Relaxed structures: SnGeSi2O8

A uniaxial stress strained SnGeSi2O8 along [100]. Positive strain is tensile. Indices refer to the conventional cell of the ordered crystal (Immm). The atoms and the rest of the lattice relaxed, so that the only stress is the imposed one.

SnGeSi2O8 (Immm), -2% uniaxial strain along [100], relaxed in r2SCAN (VASP):
{"group": "Immm", "cell": {"a": 5.622, "b": 6.187, "c": 6.325}, "sites": [["Ge", "2d", 0, 0.5, 0], ["O", "4i", 0, 0, 0.1788], ["O", "4j", 0, 0.5, 0.3182], ["O", "8n", 0.234, 0.2895, 0], ["Si", "4e", 0.246, 0, 0], ["Sn", "2c", 0, 0, 0.5]]}

SnGeSi2O8 (Immm), -2% uniaxial strain along [100], relaxed in PBEsol (VASP):
{"group": "Immm", "cell": {"a": 5.636, "b": 6.205, "c": 6.343}, "sites": [["Ge", "2d", 0, 0.5, 0], ["O", "4i", 0, 0, 0.1786], ["O", "4j", 0, 0.5, 0.3186], ["O", "8n", 0.234, 0.2898, 0], ["Si", "4e", 0.2463, 0, 0], ["Sn", "2c", 0, 0, 0.5]]}

SnGeSi2O8 (Immm), -2% uniaxial strain along [100], relaxed in LAK (VASP):
{"group": "Immm", "cell": {"a": 5.644, "b": 6.208, "c": 6.356}, "sites": [["Ge", "2d", 0, 0.5, 0], ["O", "4i", 0, 0, 0.1782], ["O", "4j", 0, 0.5, 0.319], ["O", "8n", 0.2355, 0.2895, 0], ["Si", "4e", 0.2457, 0, 0], ["Sn", "2c", 0, 0, 0.5]]}

SnGeSi2O8 (Immm), -1% uniaxial strain along [100], relaxed in r2SCAN (VASP):
{"group": "Immm", "cell": {"a": 5.679, "b": 6.16, "c": 6.312}, "sites": [["Ge", "2d", 0, 0.5, 0], ["O", "4i", 0, 0, 0.1789], ["O", "4j", 0, 0.5, 0.3178], ["O", "8n", 0.2341, 0.2896, 0], ["Si", "4e", 0.2457, 0, 0], ["Sn", "2c", 0, 0, 0.5]]}

SnGeSi2O8 (Immm), -1% uniaxial strain along [100], relaxed in PBEsol (VASP):
{"group": "Immm", "cell": {"a": 5.693, "b": 6.179, "c": 6.328}, "sites": [["Ge", "2d", 0, 0.5, 0], ["O", "4i", 0, 0, 0.1787], ["O", "4j", 0, 0.5, 0.3182], ["O", "8n", 0.2341, 0.2899, 0], ["Si", "4e", 0.2461, 0, 0], ["Sn", "2c", 0, 0, 0.5]]}

SnGeSi2O8 (Immm), -1% uniaxial strain along [100], relaxed in LAK (VASP):
{"group": "Immm", "cell": {"a": 5.701, "b": 6.18, "c": 6.342}, "sites": [["Ge", "2d", 0, 0.5, 0], ["O", "4i", 0, 0, 0.1784], ["O", "4j", 0, 0.5, 0.3185], ["O", "8n", 0.2356, 0.2895, 0], ["Si", "4e", 0.2453, 0, 0], ["Sn", "2c", 0, 0, 0.5]]}

SnGeSi2O8 (Immm), +1% uniaxial strain along [100], relaxed in r2SCAN (VASP):
{"group": "Immm", "cell": {"a": 5.794, "b": 6.109, "c": 6.285}, "sites": [["Ge", "2d", 0, 0.5, 0], ["O", "4i", 0, 0, 0.1791], ["O", "4j", 0, 0.5, 0.3169], ["O", "8n", 0.2344, 0.2897, 0], ["Si", "4e", 0.245, 0, 0], ["Sn", "2c", 0, 0, 0.5]]}

SnGeSi2O8 (Immm), +1% uniaxial strain along [100], relaxed in PBEsol (VASP):
{"group": "Immm", "cell": {"a": 5.808, "b": 6.128, "c": 6.298}, "sites": [["Ge", "2d", 0, 0.5, 0], ["O", "4i", 0, 0, 0.1788], ["O", "4j", 0, 0.5, 0.3175], ["O", "8n", 0.2344, 0.29, 0], ["Si", "4e", 0.2455, 0, 0], ["Sn", "2c", 0, 0, 0.5]]}

SnGeSi2O8 (Immm), +1% uniaxial strain along [100], relaxed in LAK (VASP):
{"group": "Immm", "cell": {"a": 5.816, "b": 6.127, "c": 6.314}, "sites": [["Ge", "2d", 0, 0.5, 0], ["O", "4i", 0, 0, 0.1787], ["O", "4j", 0, 0.5, 0.3174], ["O", "8n", 0.2359, 0.2894, 0], ["Si", "4e", 0.2446, 0, 0], ["Sn", "2c", 0, 0, 0.5]]}

SnGeSi2O8 (Immm), +2% uniaxial strain along [100], relaxed in r2SCAN (VASP):
{"group": "Immm", "cell": {"a": 5.851, "b": 6.085, "c": 6.272}, "sites": [["Ge", "2d", 0, 0.5, 0], ["O", "4i", 0, 0, 0.1792], ["O", "4j", 0, 0.5, 0.3165], ["O", "8n", 0.2345, 0.2897, 0], ["Si", "4e", 0.2446, 0, 0], ["Sn", "2c", 0, 0, 0.5]]}

SnGeSi2O8 (Immm), +2% uniaxial strain along [100], relaxed in PBEsol (VASP):
{"group": "Immm", "cell": {"a": 5.866, "b": 6.103, "c": 6.284}, "sites": [["Ge", "2d", 0, 0.5, 0], ["O", "4i", 0, 0, 0.1789], ["O", "4j", 0, 0.5, 0.317], ["O", "8n", 0.2345, 0.2901, 0], ["Si", "4e", 0.2452, 0, 0], ["Sn", "2c", 0, 0, 0.5]]}

SnGeSi2O8 (Immm), +2% uniaxial strain along [100], relaxed in LAK (VASP):
{"group": "Immm", "cell": {"a": 5.874, "b": 6.102, "c": 6.3}, "sites": [["Ge", "2d", 0, 0.5, 0], ["O", "4i", 0, 0, 0.1789], ["O", "4j", 0, 0.5, 0.3169], ["O", "8n", 0.236, 0.2893, 0], ["Si", "4e", 0.2442, 0, 0], ["Sn", "2c", 0, 0, 0.5]]}

SnGeSi2O8 (Immm), +2% uniaxial strain along [100], other dimensions held, relaxed in r2SCAN (VASP):
{"group": "Immm", "cell": {"a": 5.851, "b": 6.133, "c": 6.299}, "sites": [["Ge", "2d", 0, 0.5, 0], ["O", "4i", 0, 0, 0.1789], ["O", "4j", 0, 0.5, 0.317], ["O", "8n", 0.2346, 0.29, 0], ["Si", "4e", 0.2447, 0, 0], ["Sn", "2c", 0, 0, 0.5]]}

SnGeSi2O8 (Immm), +2% uniaxial strain along [100], other dimensions held, relaxed in PBEsol (VASP):
{"group": "Immm", "cell": {"a": 5.866, "b": 6.153, "c": 6.313}, "sites": [["Ge", "2d", 0, 0.5, 0], ["O", "4i", 0, 0, 0.1785], ["O", "4j", 0, 0.5, 0.3176], ["O", "8n", 0.2346, 0.2903, 0], ["Si", "4e", 0.2452, 0, 0], ["Sn", "2c", 0, 0, 0.5]]}

SnGeSi2O8 (Immm), +2% uniaxial strain along [100], other dimensions held, relaxed in LAK (VASP):
{"group": "Immm", "cell": {"a": 5.874, "b": 6.152, "c": 6.326}, "sites": [["Ge", "2d", 0, 0.5, 0], ["O", "4i", 0, 0, 0.1786], ["O", "4j", 0, 0.5, 0.3174], ["O", "8n", 0.2361, 0.2897, 0], ["Si", "4e", 0.2443, 0, 0], ["Sn", "2c", 0, 0, 0.5]]}
